Relaxed structures: BaSiF6

In BaSiF6, a fraction x of the F atoms was replaced by Cl. Every composition used one cell of 8 atoms with 6 of these sites, and the atoms and the lattice relaxed.

BaSiF6 (Fm-3m), relaxed in MS-PBEl (VASP):
{"group": "Fm-3m", "cell": {"a": 8.647}, "sites": [["Ba", "4a", 0, 0, 0], ["F", "24e", 0, 0, 0.302], ["Si", "4b", 0, 0, 0.5]]}

BaSiF6 (Fm-3m), relaxed in AM05 (SIESTA):
{"group": "Fm-3m", "cell": {"a": 8.582}, "sites": [["Ba", "4a", 0, 0, 0], ["F", "24e", 0, 0, 0.2996], ["Si", "4b", 0, 0, 0.5]]}

BaSiClF5 (I4mm), unstable to distortion according to a learned potential, relaxed in PBEsol (our DFT code) (doubtful: two programs disagree under PBEsol):
{"group": "I4mm", "cell": {"a": 5.949, "c": 9.572}, "sites": [["Ba", "2a", 0, 0, 0.039], ["Cl", "2a", 0, 0, 0.7201], ["F", "2a", 0, 0, 0.307], ["F", "8c", 0.2009, 0.2009, 0.4876], ["Si", "2a", 0, 0, 0.4836]]}

BaSiClF5 (I4mm), unstable to distortion according to a learned potential, relaxed in LDA (GPAW):
{"group": "I4mm", "cell": {"a": 5.881, "c": 9.471}, "sites": [["Ba", "2a", 0, 0, 0.0412], ["Cl", "2a", 0, 0, 0.7201], ["F", "2a", 0, 0, 0.3063], ["F", "8c", 0.2029, 0.2029, 0.487], ["Si", "2a", 0, 0, 0.4845]]}

BaSiClF5 (I4mm), unstable to distortion according to a learned potential, relaxed in AM05 (SIESTA):
{"group": "I4mm", "cell": {"a": 5.962, "c": 9.671}, "sites": [["Ba", "2a", 0, 0, 0.0455], ["Cl", "2a", 0, 0, 0.7167], ["F", "2a", 0, 0, 0.3083], ["F", "8c", 0.2036, 0.2036, 0.4858], ["Si", "2a", 0, 0, 0.4862]]}

BaSiCl4F2 (I4/mmm), unstable to distortion according to a learned potential, relaxed in PBEsol (our DFT code):
{"group": "I4/mmm", "cell": {"a": 7.376, "c": 8.514}, "sites": [["Ba", "2a", 0, 0, 0], ["Cl", "8h", 0.2127, 0.2127, 0.5], ["F", "4e", 0, 0, 0.3029], ["Si", "2b", 0, 0, 0.5]]}

BaSiCl4F2 (I4/mmm), unstable to distortion according to a learned potential, relaxed in LDA (GPAW):
{"group": "I4/mmm", "cell": {"a": 7.296, "c": 8.415}, "sites": [["Ba", "2a", 0, 0, 0], ["Cl", "8h", 0.2132, 0.2132, 0.5], ["F", "4e", 0, 0, 0.3006], ["Si", "2b", 0, 0, 0.5]]}

BaSiCl4F2 (I4/mmm), unstable to distortion according to a learned potential, relaxed in MS-PBEl (VASP):
{"group": "I4/mmm", "cell": {"a": 7.527, "c": 8.641}, "sites": [["Ba", "2a", 0, 0, 0], ["Cl", "8h", 0.2096, 0.2096, 0.5], ["F", "4e", 0, 0, 0.3042], ["Si", "2b", 0, 0, 0.5]]}

BaSiCl4F2 (I4/mmm), unstable to distortion according to a learned potential, relaxed in AM05 (SIESTA):
{"group": "I4/mmm", "cell": {"a": 7.44, "c": 8.566}, "sites": [["Ba", "2a", 0, 0, 0], ["Cl", "8h", 0.2118, 0.2118, 0.5], ["F", "4e", 0, 0, 0.2998], ["Si", "2b", 0, 0, 0.5]]}

BaSiCl5F (I4mm), unstable to distortion according to a learned potential, relaxed in PBEsol (our DFT code) (doubtful: two programs disagree under PBEsol):
{"group": "I4mm", "cell": {"a": 7.303, "c": 9.485}, "sites": [["Ba", "2a", 0, 0, 0.0437], ["Cl", "2a", 0, 0, 0.72], ["Cl", "8c", 0.2148, 0.2148, 0.4835], ["F", "2a", 0, 0, 0.3118], ["Si", "2a", 0, 0, 0.4903]]}

BaSiCl5F (I4mm), unstable to distortion according to a learned potential, relaxed in LDA (GPAW):
{"group": "I4mm", "cell": {"a": 7.22, "c": 9.378}, "sites": [["Ba", "2a", 0, 0, 0.0447], ["Cl", "2a", 0, 0, 0.7219], ["Cl", "8c", 0.2156, 0.2156, 0.4829], ["F", "2a", 0, 0, 0.3106], ["Si", "2a", 0, 0, 0.4913]]}

BaSiCl5F (I4mm), unstable to distortion according to a learned potential, relaxed in AM05 (SIESTA):
{"group": "I4mm", "cell": {"a": 7.314, "c": 9.657}, "sites": [["Ba", "2a", 0, 0, 0.0545], ["Cl", "2a", 0, 0, 0.7187], ["Cl", "8c", 0.2161, 0.2161, 0.4802], ["F", "2a", 0, 0, 0.3128], ["Si", "2a", 0, 0, 0.4931]]}

BaSiCl6 (Fm-3m), unstable to distortion according to a learned potential, relaxed in r2SCAN (our DFT code):
{"group": "Fm-3m", "cell": {"a": 10.51}, "sites": [["Ba", "4a", 0, 0, 0], ["Cl", "24e", 0, 0, 0.2891], ["Si", "4b", 0, 0, 0.5]]}

BaSiCl6 (Fm-3m), unstable to distortion according to a learned potential, relaxed in LDA (GPAW):
{"group": "Fm-3m", "cell": {"a": 10.292}, "sites": [["Ba", "4a", 0, 0, 0], ["Cl", "24e", 0, 0, 0.2866], ["Si", "4b", 0, 0, 0.5]]}

BaSiCl6 (Fm-3m), unstable to distortion according to a learned potential, relaxed in MS-PBEl (VASP):
{"group": "Fm-3m", "cell": {"a": 10.618}, "sites": [["Ba", "4a", 0, 0, 0], ["Cl", "24e", 0, 0, 0.2904], ["Si", "4b", 0, 0, 0.5]]}

BaSiCl6 (Fm-3m), unstable to distortion according to a learned potential, relaxed in AM05 (SIESTA):
{"group": "Fm-3m", "cell": {"a": 10.487}, "sites": [["Ba", "4a", 0, 0, 0], ["Cl", "24e", 0, 0, 0.2872], ["Si", "4b", 0, 0, 0.5]]}
